Relaxed structures from a DFT study of Ta on Hf's site in HfO2 (Pca21)

They can include metastable forms and reference structures, such as a clean host or a free molecule. Learned potentials proposed many of the starting structures, and made any amorphous part.

A periodic cell (Hf31O64Ta, charge +1), relaxed in r2SCAN:
96
Lattice="10.4923 0 0 5.2462 -10.0601 0 5.2462 0 -10.1175" pbc="T T T"
Hf 15.919 -8.888 -10.105
Hf 13.298 -6.198 -10.1
Hf 18.511 -6.204 -10.087
Hf 10.674 -3.866 -10.106
Hf 15.908 -3.85 -10.112
Hf 8.065 -1.194 -10.096
Hf 13.293 -1.18 -10.113
O 19.84 -9.836 -8.886
O 17.156 -5.211 -8.851
O 14.529 -4.843 -8.851
O 6.663 -0.164 -8.877
O 14.549 -9.879 -8.844
O 11.91 -5.222 -8.842
O 9.29 -4.845 -8.847
O 11.939 -0.173 -8.843
O 11.164 -7.909 -8.386
O 16.44 -7.876 -8.309
O 8.565 -7.191 -8.289
O 13.809 -7.203 -8.3
O 5.957 -2.85 -8.31
O 11.2 -2.853 -8.311
O 8.578 -2.169 -8.3
O 13.823 -2.15 -8.309
Hf 12.956 -8.892 -7.584
Hf 18.182 -8.866 -7.563
Hf 10.319 -6.201 -7.578
Hf 15.561 -6.202 -7.571
Hf 7.698 -3.853 -7.575
Hf 12.941 -3.846 -7.579
Hf 5.081 -1.177 -7.58
Hf 10.335 -1.174 -7.569
O 9.074 -9.875 -6.335
O 14.318 -9.869 -6.317
O 6.452 -5.215 -6.32
O 11.697 -5.212 -6.32
O 9.08 -4.846 -6.324
O 14.316 -4.841 -6.318
O 6.457 -0.185 -6.334
O 11.695 -0.18 -6.304
O 7.157 -7.885 -5.767
O 12.394 -7.872 -5.813
O 9.782 -7.209 -5.785
O 15.029 -7.204 -5.77
O 7.164 -2.858 -5.775
O 12.407 -2.85 -5.782
O 4.543 -2.169 -5.782
O 9.786 -2.171 -5.772
Hf 10.666 -8.888 -5.058
Hf 8.044 -6.203 -5.053
Hf 13.285 -6.205 -5.053
Hf 5.417 -3.851 -5.053
Hf 10.667 -3.855 -5.05
Hf 8.04 -1.176 -5.052
Hf 13.289 -1.176 -5.052
Hf 15.907 -8.882 -5.036
O 9.282 -9.867 -3.793
O 14.526 -9.877 -3.782
O 6.656 -5.226 -3.789
O 11.912 -5.218 -3.788
O 9.284 -4.845 -3.791
O 14.535 -4.843 -3.79
O 6.658 -0.186 -3.799
O 11.914 -0.194 -3.767
O 11.205 -7.882 -3.256
O 3.334 -2.18 -3.252
O 5.957 -7.89 -3.23
O 8.57 -7.205 -3.24
O 13.832 -7.208 -3.237
O 5.955 -2.862 -3.244
O 11.203 -2.861 -3.245
O 8.573 -2.172 -3.238
Hf 7.706 -8.885 -2.526
Hf 12.936 -8.882 -2.526
Hf 5.084 -6.195 -2.546
Hf 10.319 -6.203 -2.521
Hf 7.697 -3.86 -2.521
Hf 12.948 -3.861 -2.519
Hf 5.074 -1.181 -2.527
Hf 10.312 -1.188 -2.529
O 9.063 -9.89 -1.26
O 6.455 -5.246 -1.254
O 11.693 -5.216 -1.255
O 3.832 -4.9 -1.255
O 9.077 -4.842 -1.258
O 6.463 -0.192 -1.263
O 14.356 -9.828 -1.234
O 1.156 -0.144 -1.23
O 7.135 -7.927 -0.663
O 12.414 -7.879 -0.722
O 4.578 -7.29 -0.67
O 9.768 -7.222 -0.724
O 7.171 -2.866 -0.712
O 1.917 -2.847 -0.727
O 4.543 -2.192 -0.724
O 9.786 -2.166 -0.724
Ta 5.433 -8.89 -0.006

A periodic cell (Hf31O64Ta, charge -1, atomic moments summing to 1.6 μB), relaxed in r2SCAN:
96
Lattice="10.4923 0 0 5.2462 -10.0601 0 5.2462 0 -10.1175" pbc="T T T"
Ta 10.705 -8.922 -10.107
Hf 13.278 -6.202 -10.115
Hf 18.557 -6.224 -10.107
Hf 10.662 -3.852 -10.107
Hf 15.917 -3.861 -10.104
Hf 8.036 -1.165 -10.111
Hf 13.304 -1.16 -10.105
O 14.51 -9.874 -8.855
O 11.879 -0.202 -8.855
O 19.72 -9.854 -8.822
O 11.91 -5.213 -8.848
O 17.151 -5.225 -8.848
O 9.29 -4.841 -8.841
O 14.529 -4.846 -8.849
O 6.638 -0.257 -8.796
O 11.215 -7.878 -8.325
O 16.438 -7.893 -8.309
O 8.564 -7.187 -8.284
O 13.824 -7.211 -8.317
O 5.936 -2.877 -8.287
O 11.197 -2.86 -8.294
O 8.578 -2.184 -8.293
O 13.823 -2.181 -8.308
Hf 12.92 -8.887 -7.591
Hf 18.193 -8.898 -7.598
Hf 10.32 -6.215 -7.585
Hf 15.565 -6.206 -7.589
Hf 7.69 -3.862 -7.58
Hf 12.942 -3.856 -7.578
Hf 5.068 -1.157 -7.592
Hf 10.312 -1.173 -7.583
O 9.068 -9.878 -6.307
O 14.313 -9.877 -6.329
O 6.442 -5.219 -6.316
O 11.691 -5.211 -6.318
O 9.068 -4.844 -6.313
O 14.316 -4.844 -6.318
O 6.442 -0.184 -6.296
O 11.698 -0.19 -6.324
O 7.165 -7.884 -5.795
O 12.402 -7.877 -5.785
O 9.79 -7.205 -5.777
O 15.021 -7.208 -5.797
O 7.164 -2.856 -5.771
O 12.412 -2.855 -5.771
O 4.538 -2.176 -5.769
O 9.79 -2.17 -5.773
Hf 15.913 -8.879 -5.066
Hf 10.66 -8.886 -5.041
Hf 8.038 -6.21 -5.044
Hf 13.29 -6.203 -5.05
Hf 5.42 -3.856 -5.042
Hf 10.664 -3.851 -5.044
Hf 8.042 -1.172 -5.049
Hf 13.289 -1.173 -5.04
O 9.29 -9.883 -3.789
O 14.539 -9.865 -3.798
O 6.686 -5.194 -3.789
O 11.916 -5.212 -3.792
O 9.299 -4.844 -3.788
O 14.543 -4.849 -3.783
O 6.673 -0.181 -3.783
O 11.899 -0.173 -3.793
O 5.97 -7.843 -3.319
O 8.594 -7.215 -3.263
O 13.822 -7.209 -3.261
O 8.587 -2.173 -3.253
O 11.21 -7.885 -3.245
O 11.205 -2.85 -3.239
O 5.957 -2.843 -3.244
O 3.332 -2.175 -3.236
Hf 7.669 -8.873 -2.502
Hf 12.964 -8.889 -2.513
Hf 5.077 -6.222 -2.49
Hf 10.324 -6.206 -2.52
Hf 12.946 -3.857 -2.51
Hf 7.705 -3.844 -2.515
Hf 5.077 -1.163 -2.516
Hf 10.332 -1.153 -2.505
O 9.101 -9.858 -1.262
O 14.32 -9.899 -1.277
O 6.455 -5.192 -1.262
O 11.702 -5.224 -1.265
O 3.834 -4.83 -1.253
O 9.078 -4.845 -1.264
O 1.293 -0.279 -1.257
O 6.461 -0.188 -1.263
O 7.18 -7.847 -0.775
O 12.401 -7.894 -0.712
O 4.518 -7.185 -0.73
O 9.793 -7.197 -0.718
O 1.931 -2.888 -0.69
O 7.16 -2.845 -0.711
O 4.538 -2.166 -0.711
O 9.785 -2.192 -0.723
Hf 10.659 -8.889 0

A periodic cell (Hf31O64Ta, charge -3), relaxed in r2SCAN:
96
Lattice="10.4923 0 0 5.2462 -10.0601 0 5.2462 0 -10.1175" pbc="T T T"
Hf 10.656 -3.828 -10.108
Hf 13.072 -6.448 -9.858
Ta 10.785 -8.368 -9.627
O 14.507 -9.854 -8.9
O 19.763 -9.831 -8.895
O 9.27 -4.818 -8.876
O 11.891 -0.168 -8.901
O 6.615 -0.139 -8.9
O 17.168 -5.226 -8.837
O 11.932 -5.087 -8.78
O 14.544 -4.838 -8.813
O 8.645 -7.253 -8.394
O 16.428 -7.877 -8.305
O 5.949 -2.848 -8.292
O 11.208 -2.808 -8.309
O 8.554 -2.146 -8.307
O 13.835 -2.131 -8.303
O 13.792 -7.101 -8.017
Hf 12.901 -8.874 -7.557
Hf 18.201 -8.903 -7.642
Hf 10.392 -6.22 -7.598
Hf 15.6 -6.167 -7.554
Hf 7.712 -3.842 -7.594
Hf 12.997 -3.81 -7.56
Hf 5.101 -1.117 -7.641
Hf 10.301 -1.15 -7.623
O 10.942 -8.222 -7.512
O 9.088 -9.876 -6.361
O 14.381 -9.871 -6.36
O 11.736 -0.201 -6.395
O 6.479 -5.203 -6.304
O 11.756 -5.241 -6.293
O 9.095 -4.837 -6.349
O 14.367 -4.792 -6.292
O 6.533 -0.297 -6.316
O 7.201 -7.882 -5.843
O 7.196 -2.885 -5.756
O 12.415 -2.86 -5.759
O 4.556 -2.164 -5.791
O 9.807 -2.181 -5.801
O 15.096 -7.146 -5.719
O 12.522 -7.96 -5.567
O 9.793 -7.107 -5.614
Hf 15.918 -8.894 -5.124
Hf 10.691 -8.85 -5.145
Hf 8.067 -1.176 -5.061
Hf 13.309 -1.164 -5.089
Hf 8.045 -6.202 -5.038
Hf 13.321 -6.189 -5.031
Hf 10.67 -3.876 -5.043
Hf 5.437 -3.829 -5.035
O 9.289 -9.872 -3.857
O 14.538 -9.866 -3.851
O 11.889 -0.173 -3.901
O 6.677 -5.199 -3.761
O 11.92 -5.203 -3.779
O 9.29 -4.863 -3.799
O 14.554 -4.842 -3.781
O 6.658 -0.19 -3.807
O 5.934 -7.883 -3.363
O 3.316 -2.17 -3.271
O 8.573 -2.217 -3.281
O 11.133 -7.902 -3.2
O 8.518 -7.2 -3.205
O 13.804 -7.168 -3.214
O 11.183 -2.859 -3.24
O 5.938 -2.837 -3.239
Hf 7.619 -8.935 -2.568
Hf 12.921 -8.872 -2.555
Hf 5.07 -1.14 -2.559
Hf 5.094 -6.234 -2.522
Hf 10.236 -6.225 -2.473
Hf 7.716 -3.873 -2.475
Hf 12.927 -3.842 -2.514
Hf 10.302 -1.145 -2.498
O 14.185 -10.007 -1.405
O 1.361 -0.396 -1.42
O 9.077 -9.825 -1.302
O 11.687 -5.26 -1.253
O 3.818 -4.834 -1.276
O 9.115 -4.784 -1.279
O 6.396 -0.172 -1.285
O 6.408 -5.208 -1.218
O 6.946 -7.897 -0.916
O 4.462 -7.236 -0.812
O 12.365 -7.874 -0.723
O 1.927 -2.927 -0.674
O 7.15 -2.823 -0.725
O 4.512 -2.156 -0.742
O 9.797 -2.179 -0.698
O 9.653 -7.211 -0.624
Hf 2.745 -1.138 -0.054
Hf 10.638 -8.88 -0.029
Hf 13.295 -6.185 -0.03
Hf 10.627 -3.894 0
Hf 8.055 -1.138 -0.03

A periodic cell (Hf31O64Ta, charge -3, atomic moments summing to 1.5 μB), relaxed in r2SCAN:
96
Lattice="10.4923 0 0 5.2462 -10.0601 0 5.2462 0 -10.1175" pbc="T T T"
Hf 18.566 -6.228 -10.11
Hf 15.89 -3.885 -10.109
Hf 10.635 -3.817 -10.107
Hf 13.189 -6.409 -9.959
Ta 11.152 -8.663 -9.878
O 14.56 -9.91 -8.894
O 19.795 -9.86 -8.903
O 9.273 -4.82 -8.85
O 11.915 -0.189 -8.887
O 11.882 -5.222 -8.799
O 17.157 -5.226 -8.845
O 14.526 -4.842 -8.828
O 6.625 -0.314 -8.794
O 16.434 -7.901 -8.303
O 8.555 -7.159 -8.269
O 5.939 -2.892 -8.282
O 11.223 -2.862 -8.299
O 8.586 -2.184 -8.32
O 13.832 -2.177 -8.285
O 13.827 -7.106 -8.087
O 11.042 -8.028 -7.82
Hf 12.925 -8.856 -7.608
Hf 18.242 -8.903 -7.648
Hf 15.603 -6.185 -7.564
Hf 12.971 -3.881 -7.578
Hf 7.697 -3.842 -7.592
Hf 10.328 -1.187 -7.612
Hf 5.075 -1.149 -7.613
Hf 10.31 -6.182 -7.539
O 9.108 -9.871 -6.357
O 14.371 -9.897 -6.38
O 11.757 -0.224 -6.387
O 6.476 -5.22 -6.292
O 11.731 -5.23 -6.285
O 9.089 -4.837 -6.32
O 14.358 -4.816 -6.284
O 6.492 -0.222 -6.299
O 7.212 -7.912 -5.829
O 15.083 -7.186 -5.758
O 7.188 -2.87 -5.771
O 12.429 -2.875 -5.77
O 4.566 -2.18 -5.761
O 9.812 -2.188 -5.796
O 9.808 -7.145 -5.689
O 12.491 -7.92 -5.616
Hf 15.923 -8.915 -5.154
Hf 10.707 -8.859 -5.092
Hf 8.059 -1.17 -5.074
Hf 13.319 -1.189 -5.095
Hf 8.048 -6.219 -5.045
Hf 13.353 -6.206 -4.997
Hf 5.44 -3.863 -5.01
Hf 10.686 -3.859 -5.023
O 9.299 -9.891 -3.856
O 14.547 -9.876 -3.864
O 11.896 -0.231 -3.866
O 6.731 -5.208 -3.752
O 11.949 -5.213 -3.765
O 9.322 -4.864 -3.789
O 6.67 -0.199 -3.796
O 14.607 -4.886 -3.747
O 5.942 -7.903 -3.44
O 8.603 -7.236 -3.302
O 3.327 -2.187 -3.269
O 8.588 -2.209 -3.293
O 11.17 -7.9 -3.209
O 13.847 -7.202 -3.179
O 11.197 -2.862 -3.234
O 5.959 -2.839 -3.241
Hf 7.662 -8.912 -2.642
Hf 12.936 -8.893 -2.54
Hf 10.282 -6.213 -2.492
Hf 7.719 -3.86 -2.467
Hf 12.954 -3.854 -2.489
Hf 5.071 -1.16 -2.548
Hf 10.301 -1.145 -2.513
Hf 5.172 -6.323 -2.417
O 14.171 -10.035 -1.416
O 9.05 -9.824 -1.328
O 9.074 -4.858 -1.262
O 1.21 -0.155 -1.318
O 6.383 -0.173 -1.275
O 7.01 -7.611 -1.213
O 11.688 -5.234 -1.25
O 6.393 -5.102 -1.233
O 3.807 -4.845 -1.241
O 12.402 -7.899 -0.708
O 4.544 -7.202 -0.662
O 9.733 -7.224 -0.662
O 1.902 -2.843 -0.717
O 7.154 -2.81 -0.708
O 4.511 -2.151 -0.747
O 9.793 -2.203 -0.72
Hf 10.652 -8.897 -0.013
Hf 2.755 -1.082 -0.027
Hf 8.07 -1.143 -0.005

A periodic cell (Hf31O64Ta, charge -2, atomic moments summing to 0.8 μB), relaxed in r2SCAN:
96
Lattice="10.4923 0 0 5.2462 -10.0601 0 5.2462 0 -10.1175" pbc="T T T"
Hf 18.537 -6.22 -10.097
Hf 15.876 -3.883 -10.105
Hf 10.639 -3.83 -10.102
Hf 13.184 -6.398 -9.998
Ta 11.085 -8.644 -9.933
O 14.546 -9.907 -8.892
O 19.798 -9.824 -8.915
O 11.909 -0.187 -8.877
O 11.867 -5.24 -8.806
O 17.144 -5.222 -8.843
O 9.263 -4.813 -8.836
O 14.509 -4.843 -8.832
O 6.613 -0.288 -8.812
O 16.427 -7.895 -8.308
O 8.541 -7.147 -8.26
O 5.934 -2.883 -8.288
O 11.215 -2.864 -8.298
O 8.577 -2.179 -8.319
O 13.823 -2.163 -8.289
O 13.819 -7.121 -8.138
O 11.052 -7.992 -7.951
Hf 12.926 -8.872 -7.64
Hf 18.23 -8.893 -7.637
Hf 15.582 -6.188 -7.562
Hf 12.959 -3.876 -7.579
Hf 7.682 -3.84 -7.582
Hf 10.328 -1.183 -7.604
Hf 5.067 -1.14 -7.622
Hf 10.292 -6.16 -7.529
O 9.1 -9.872 -6.359
O 14.351 -9.891 -6.383
O 11.745 -0.22 -6.37
O 6.458 -5.215 -6.293
O 11.713 -5.218 -6.286
O 9.076 -4.831 -6.309
O 14.337 -4.826 -6.284
O 6.481 -0.208 -6.315
O 7.195 -7.908 -5.822
O 15.06 -7.196 -5.768
O 7.179 -2.866 -5.766
O 12.421 -2.871 -5.77
O 4.557 -2.178 -5.768
O 9.804 -2.181 -5.795
O 12.464 -7.909 -5.672
O 9.799 -7.162 -5.72
Hf 10.697 -8.866 -5.083
Hf 15.91 -8.915 -5.142
Hf 8.053 -1.165 -5.072
Hf 13.314 -1.191 -5.089
Hf 8.039 -6.217 -5.048
Hf 13.333 -6.214 -5.001
Hf 5.426 -3.858 -5.012
Hf 10.678 -3.85 -5.016
O 14.54 -9.878 -3.858
O 9.296 -9.895 -3.849
O 11.939 -5.217 -3.764
O 9.31 -4.86 -3.782
O 6.665 -0.199 -3.799
O 11.893 -0.241 -3.831
O 6.712 -5.222 -3.747
O 14.598 -4.886 -3.745
O 5.933 -7.904 -3.434
O 8.607 -7.235 -3.314
O 3.331 -2.196 -3.266
O 8.601 -2.197 -3.278
O 11.177 -7.896 -3.223
O 13.849 -7.205 -3.172
O 11.197 -2.864 -3.221
O 5.964 -2.842 -3.241
Hf 7.676 -8.909 -2.65
Hf 12.934 -8.896 -2.538
Hf 10.285 -6.213 -2.497
Hf 7.712 -3.858 -2.472
Hf 12.955 -3.867 -2.495
Hf 5.07 -1.166 -2.547
Hf 10.299 -1.146 -2.504
Hf 5.175 -6.304 -2.437
O 14.194 -10.01 -1.401
O 9.04 -9.848 -1.315
O 9.056 -4.873 -1.253
O 6.388 -0.175 -1.274
O 6.994 -7.611 -1.232
O 11.676 -5.23 -1.243
O 6.395 -5.109 -1.232
O 3.801 -4.871 -1.236
O 1.227 -0.079 -1.245
O 12.401 -7.893 -0.709
O 9.721 -7.239 -0.682
O 1.902 -2.844 -0.717
O 7.156 -2.811 -0.705
O 4.511 -2.165 -0.741
O 9.796 -2.192 -0.719
O 4.569 -7.213 -0.603
Hf 10.652 -8.899 -0.011
Hf 2.771 -1.133 -0.018
Hf 8.064 -1.133 -0.006

A periodic cell (Hf31O64Ta, atomic moments summing to 0.8 μB), relaxed in r2SCAN:
96
Lattice="10.4923 0 0 5.2462 -10.0601 0 5.2462 0 -10.1175" pbc="T T T"
Hf 15.912 -8.891 -10.113
Hf 13.288 -6.204 -10.099
Hf 18.533 -6.214 -10.094
Hf 10.668 -3.863 -10.105
Hf 15.913 -3.858 -10.11
Hf 8.051 -1.184 -10.111
Hf 13.291 -1.174 -10.115
O 14.534 -9.876 -8.852
O 19.776 -9.855 -8.875
O 6.659 -0.167 -8.866
O 11.91 -0.185 -8.851
O 11.917 -5.205 -8.845
O 17.155 -5.212 -8.847
O 9.29 -4.84 -8.841
O 14.533 -4.843 -8.849
O 11.207 -7.859 -8.351
O 16.443 -7.883 -8.31
O 8.566 -7.189 -8.284
O 13.827 -7.199 -8.298
O 11.2 -2.851 -8.305
O 5.954 -2.847 -8.305
O 8.574 -2.17 -8.297
O 13.823 -2.162 -8.307
Hf 12.941 -8.879 -7.587
Hf 18.189 -8.883 -7.584
Hf 10.322 -6.204 -7.578
Hf 15.57 -6.201 -7.578
Hf 7.698 -3.855 -7.575
Hf 12.944 -3.847 -7.576
Hf 5.074 -1.163 -7.589
Hf 10.322 -1.171 -7.577
O 9.071 -9.875 -6.329
O 14.317 -9.869 -6.324
O 6.448 -5.213 -6.315
O 11.696 -5.209 -6.318
O 9.071 -4.841 -6.311
O 14.319 -4.84 -6.316
O 6.451 -0.183 -6.328
O 11.696 -0.183 -6.317
O 7.16 -7.884 -5.785
O 12.396 -7.875 -5.796
O 9.784 -7.205 -5.775
O 15.025 -7.203 -5.78
O 7.161 -2.854 -5.772
O 12.406 -2.851 -5.775
O 4.539 -2.169 -5.781
O 9.787 -2.17 -5.772
Hf 10.66 -8.889 -5.051
Hf 15.908 -8.881 -5.051
Hf 13.285 -6.201 -5.053
Hf 8.041 -1.172 -5.053
Hf 8.037 -6.207 -5.043
Hf 10.661 -3.855 -5.046
Hf 5.418 -3.85 -5.047
Hf 13.287 -1.172 -5.048
O 9.284 -9.877 -3.796
O 14.532 -9.874 -3.794
O 6.663 -5.212 -3.785
O 11.913 -5.215 -3.791
O 9.289 -4.849 -3.786
O 14.537 -4.85 -3.786
O 6.664 -0.183 -3.796
O 11.902 -0.184 -3.781
O 5.965 -7.864 -3.275
O 11.203 -7.887 -3.251
O 8.576 -7.212 -3.24
O 13.826 -7.209 -3.249
O 5.956 -2.855 -3.243
O 11.203 -2.857 -3.24
O 3.332 -2.181 -3.249
O 8.58 -2.175 -3.245
Hf 7.681 -8.889 -2.507
Hf 12.951 -8.888 -2.52
Hf 5.074 -6.209 -2.518
Hf 10.321 -6.209 -2.518
Hf 7.702 -3.855 -2.518
Hf 12.945 -3.862 -2.514
Hf 5.075 -1.173 -2.524
Hf 10.323 -1.172 -2.519
O 9.087 -9.88 -1.265
O 14.332 -9.871 -1.264
O 6.456 -5.239 -1.253
O 11.695 -5.222 -1.261
O 3.834 -4.869 -1.255
O 9.076 -4.848 -1.257
O 6.46 -0.194 -1.266
O 1.24 -0.237 -1.241
O 7.173 -7.92 -0.69
O 12.404 -7.889 -0.717
O 4.532 -7.238 -0.683
O 9.778 -7.21 -0.717
O 1.928 -2.877 -0.707
O 7.163 -2.865 -0.714
O 4.54 -2.185 -0.722
O 9.783 -2.18 -0.721
Ta 5.444 -8.901 -0.002

A periodic cell (Hf31O64Ta, charge -5), relaxed in r2SCAN:
96
Lattice="10.4923 0 0 5.2462 -10.0601 0 5.2462 0 -10.1175" pbc="T T T"
Hf 15.87 -8.875 -10.116
Hf 10.631 -3.828 -10.113
Hf 13.266 -1.14 -10.116
Hf 13.071 -6.451 -9.861
Hf 18.944 -6.471 -9.945
Ta 10.898 -8.385 -9.741
O 14.494 -9.885 -8.893
O 19.677 -9.778 -8.878
O 17.163 -5.236 -8.91
O 11.849 -0.197 -8.871
O 11.934 -5.048 -8.84
O 9.285 -4.798 -8.828
O 14.539 -4.815 -8.813
O 6.565 -0.238 -8.839
O 16.378 -7.931 -8.258
O 5.944 -2.861 -8.268
O 11.216 -2.802 -8.306
O 8.559 -2.168 -8.321
O 13.838 -2.126 -8.295
O 13.804 -7.071 -8.01
O 8.396 -7.056 -7.892
Hf 12.904 -8.856 -7.596
Hf 18.174 -8.92 -7.576
O 10.946 -8.228 -7.63
Hf 10.36 -6.269 -7.6
Hf 15.628 -6.154 -7.599
Hf 7.699 -3.882 -7.638
Hf 12.992 -3.826 -7.586
Hf 10.286 -1.168 -7.615
Hf 5.076 -1.089 -7.634
O 14.359 -9.877 -6.358
O 11.732 -0.222 -6.372
O 9.092 -9.88 -6.323
O 6.503 -5.212 -6.334
O 11.779 -5.228 -6.346
O 9.131 -4.803 -6.325
O 14.401 -4.774 -6.309
O 6.511 -0.274 -6.279
O 15.118 -7.143 -5.751
O 7.205 -2.879 -5.768
O 12.427 -2.86 -5.773
O 4.561 -2.16 -5.772
O 9.817 -2.168 -5.786
O 7.207 -7.96 -5.729
O 12.509 -7.929 -5.625
O 9.867 -7.114 -5.593
Hf 10.727 -8.861 -5.09
Hf 15.904 -8.9 -5.126
Hf 8.084 -6.222 -5.1
Hf 13.339 -6.176 -5.085
Hf 10.685 -3.879 -5.054
Hf 5.459 -3.828 -5.058
Hf 13.312 -1.189 -5.051
Hf 8.064 -1.175 -5.044
O 11.897 -0.208 -3.86
O 9.322 -9.889 -3.836
O 14.566 -9.876 -3.831
O 6.712 -5.203 -3.814
O 11.948 -5.197 -3.836
O 9.303 -4.849 -3.792
O 14.573 -4.825 -3.784
O 6.707 -0.151 -3.768
O 5.93 -7.886 -3.431
O 8.554 -7.213 -3.289
O 13.799 -7.166 -3.314
O 5.947 -2.814 -3.274
O 11.198 -2.847 -3.259
O 8.581 -2.221 -3.282
O 11.17 -7.892 -3.152
O 3.31 -2.18 -3.241
Hf 7.622 -8.881 -2.601
Hf 5.12 -6.246 -2.574
Hf 12.971 -8.816 -2.489
Hf 10.227 -6.208 -2.472
Hf 7.705 -3.88 -2.484
Hf 12.921 -3.898 -2.469
Hf 5.065 -1.151 -2.53
Hf 10.311 -1.156 -2.479
O 11.549 -5.107 -1.38
O 8.88 -0.031 -1.416
O 9.025 -9.827 -1.302
O 6.325 -5.108 -1.302
O 8.996 -4.849 -1.252
O 1.238 -0.205 -1.323
O 6.353 -0.146 -1.257
O 3.791 -4.944 -1.224
O 7.007 -7.683 -1.125
O 4.484 -7.489 -1.096
O 1.911 -2.851 -0.702
O 7.122 -2.794 -0.741
O 4.491 -2.16 -0.747
O 9.782 -2.201 -0.692
O 12.426 -7.901 -0.611
O 9.706 -7.217 -0.642
Hf 10.63 -3.912 0
Hf 2.699 -1.089 -0.04

A periodic cell (Hf31O64Ta, charge -4, atomic moments summing to 0.8 μB), relaxed in r2SCAN:
96
Lattice="10.4923 0 0 5.2462 -10.0601 0 5.2462 0 -10.1175" pbc="T T T"
Hf 15.879 -3.892 -10.116
Hf 10.64 -3.81 -10.106
Hf 13.05 -6.463 -9.862
Ta 11.015 -8.516 -9.761
O 14.528 -9.905 -8.897
O 19.752 -9.828 -8.904
O 17.154 -5.222 -8.856
O 9.272 -4.824 -8.884
O 11.889 -0.172 -8.89
O 11.916 -5.092 -8.788
O 14.535 -4.827 -8.817
O 6.607 -0.282 -8.817
O 16.4 -7.895 -8.302
O 8.534 -7.162 -8.274
O 5.943 -2.881 -8.272
O 11.225 -2.816 -8.307
O 8.576 -2.181 -8.325
O 13.834 -2.143 -8.286
O 13.787 -7.085 -8.008
Hf 12.932 -8.883 -7.58
Hf 18.221 -8.901 -7.646
O 10.996 -8.222 -7.638
Hf 10.389 -6.272 -7.642
Hf 15.596 -6.167 -7.57
Hf 7.713 -3.856 -7.6
Hf 12.997 -3.843 -7.568
Hf 10.316 -1.175 -7.617
Hf 5.087 -1.126 -7.628
O 9.1 -9.884 -6.359
O 14.383 -9.899 -6.365
O 9.115 -4.838 -6.355
O 11.753 -0.226 -6.388
O 11.761 -5.257 -6.307
O 6.49 -5.227 -6.309
O 14.383 -4.799 -6.287
O 6.525 -0.287 -6.283
O 7.215 -7.915 -5.829
O 15.1 -7.173 -5.752
O 7.208 -2.894 -5.759
O 12.428 -2.876 -5.761
O 4.567 -2.179 -5.768
O 9.816 -2.195 -5.8
O 9.814 -7.144 -5.683
O 12.521 -7.952 -5.591
Hf 15.924 -8.914 -5.151
Hf 10.714 -8.859 -5.13
Hf 8.073 -6.211 -5.074
Hf 10.684 -3.892 -5.056
Hf 8.07 -1.185 -5.053
Hf 13.322 -1.184 -5.089
Hf 13.349 -6.201 -5.03
Hf 5.453 -3.859 -5.021
O 9.31 -9.885 -3.859
O 14.565 -9.887 -3.856
O 11.907 -0.216 -3.868
O 6.731 -5.202 -3.772
O 11.945 -5.207 -3.784
O 9.32 -4.878 -3.814
O 14.596 -4.872 -3.764
O 6.685 -0.188 -3.782
O 5.937 -7.899 -3.447
O 8.574 -7.22 -3.285
O 5.953 -2.827 -3.251
O 3.324 -2.18 -3.265
O 8.59 -2.222 -3.28
O 11.154 -7.893 -3.214
O 13.825 -7.19 -3.234
O 11.19 -2.864 -3.239
Hf 7.636 -8.899 -2.617
Hf 5.073 -1.149 -2.55
Hf 12.928 -8.86 -2.533
Hf 5.15 -6.32 -2.451
Hf 10.255 -6.216 -2.476
Hf 7.717 -3.87 -2.47
Hf 12.945 -3.859 -2.508
Hf 10.31 -1.148 -2.489
O 14.14 -10.048 -1.426
O 9.027 -9.823 -1.317
O 11.703 -5.248 -1.256
O 3.813 -4.849 -1.258
O 9.133 -4.769 -1.296
O 1.228 -0.178 -1.322
O 6.355 -0.153 -1.271
O 6.933 -7.64 -1.174
O 6.38 -5.115 -1.237
O 4.419 -7.309 -0.836
O 12.346 -7.877 -0.711
O 9.663 -7.213 -0.662
O 1.903 -2.855 -0.72
O 7.148 -2.796 -0.728
O 9.805 -2.169 -0.678
O 4.502 -2.146 -0.747
Hf 10.614 -8.871 -0.019
Hf 13.329 -6.221 -0.008
Hf 2.725 -1.092 -0.039
Hf 8.051 -1.132 -0.006
